CaAsTe3 (R-3)

This crystal was modelled from CaNSe3 (R-3; itself made from MgPSe3 by substitution) by replacing Se by Te, then replacing N by As.

We optimised the atoms and lattice with plane-wave PBE+D3(BJ), keeping the symmetry. We then ran r2SCAN+D3(BJ)-ATM on the result.

Computing times, on virtual CPUs of a shared Intel Xeon (Granite Rapids) server
Method | k-points | One run
PBE+D3(BJ) | 5×5×5 | 42 s on 1 CPU
r2SCAN+D3(BJ)-ATM | 5×5×5 | 78 s on 1 CPU
One run is the wall time to compute the 10-atom cell from scratch, at fixed geometry with those k-points, plus any analysis of its bands, orbitals and charges, which differs between methods.

Spin-orbit coupling is left out of the properties listed below, though the crystal holds Te. In PBE+D3(BJ), the conduction edge lies off the points of symmetry and was only roughly located, which at times puts the electron mass 10% or more off.

Band gap (eV): PBE+D3(BJ) gives 0.80, r2SCAN+D3(BJ)-ATM gives 1.06
Formation energy (eV/atom): PBE+D3(BJ) gives −0.513
Volume per atom (Å³): PBE+D3(BJ) gives 32.62
Bulk modulus (GPa): PBE+D3(BJ) gives 15
Harmonic-mean electron mass (m_e): PBE+D3(BJ) gives 0.316, r2SCAN+D3(BJ)-ATM gives 0.353
Harmonic-mean hole mass (m_e): PBE+D3(BJ) gives 0.40
Shear modulus (GPa): PBE+D3(BJ) gives 11
Highest TO phonon at Γ (cm⁻¹): PBE+D3(BJ) gives 241

In PBE+D3(BJ) the gap is nearly direct; the valence edge is mainly Te p; the conduction edge is mainly Te p and As s.

At 0 K, PBE+D3(BJ) finds no imaginary vibration at the zone centre.

The crystal is trigonal (R-3). Its primitive cell in fractional coordinates:
a, b, c = 8.233, 8.233, 8.233 Å; α, β, γ = 52.62°, 52.62°, 52.62°
As 0.4409 0.4409 0.4409
As 0.5591 0.5591 0.5591
Ca 0.1806 0.1806 0.1806
Ca 0.8194 0.8194 0.8194
Te 0.3613 0.7646 0.0915
Te 0.0915 0.3613 0.7646
Te 0.7646 0.0915 0.3613
Te 0.6387 0.2354 0.9085
Te 0.9085 0.6387 0.2354
Te 0.2354 0.9085 0.6387

Ca has 6 Te at 3.16 to 3.17 Å.